Relaxed structures: CaCdF4

In CaCdF4, one Ca atom in 4 was replaced by Al, In or Au. All runs used one cell of 24 atoms, in which the atoms and the lattice relaxed.

Al substituting for Ca in CaCdF4 (R-3m), 1 in 4, relaxed in PBE (VASP):
{"group": "R3m", "cell": {"a": 7.837, "c": 19.324}, "sites": [["Al", "3a", 0, 0, 0.9865], ["Ca", "9b", 0.1685, 0.3371, 0.3329], ["Cd", "3a", 0, 0, 0.4966], ["Cd", "9b", 0.1675, 0.3349, 0.8269], ["F", "3a", 0, 0, 0.0795], ["F", "3a", 0, 0, 0.3568], ["F", "3a", 0, 0, 0.6107], ["F", "3a", 0, 0, 0.8868], ["F", "9b", 0.0189, 0.5095, 0.1289], ["F", "9b", 0.0608, 0.5304, 0.378], ["F", "9b", 0.0609, 0.5305, 0.8808], ["F", "9b", 0.0719, 0.5359, 0.6443]]}

In substituting for Ca in CaCdF4 (R-3m), 1 in 4, relaxed in PBE (VASP):
{"group": "R-3m", "cell": {"a": 7.802, "c": 19.167}, "sites": [["Ca", "9e", 0, 0.5, 0], ["Cd", "3b", 0, 0, 0.5], ["Cd", "9d", 0, 0.5, 0.5], ["F", "6c", 0, 0, 0.1216], ["F", "6c", 0, 0, 0.3735], ["F", "18h", 0.0014, 0.5007, 0.8757], ["F", "18h", 0.0036, 0.5018, 0.6263], ["In", "3a", 0, 0, 0]]}

Au substituting for Ca in CaCdF4 (R-3m), 1 in 4, spin-polarized, relaxed in PBE (VASP):
{"group": "C2/m", "cell": {"a": 13.685, "b": 7.584, "c": 8.072, "beta": 125.65}, "sites": [["Au", "2d", 0, 0.5, 0.5], ["Ca", "2c", 0, 0, 0.5], ["Ca", "4f", 0.25, 0.25, 0.5], ["Cd", "2a", 0, 0, 0], ["Cd", "2b", 0, 0.5, 0], ["Cd", "4e", 0.25, 0.25, 0], ["F", "4i", 0.1233, 0, 0.8531], ["F", "4i", 0.1235, 0, 0.3904], ["F", "4i", 0.1327, 0.5, 0.347], ["F", "4i", 0.1346, 0.5, 0.9137], ["F", "8j", 0.122, 0.2732, 0.6187], ["F", "8j", 0.1301, 0.2297, 0.1286]]}
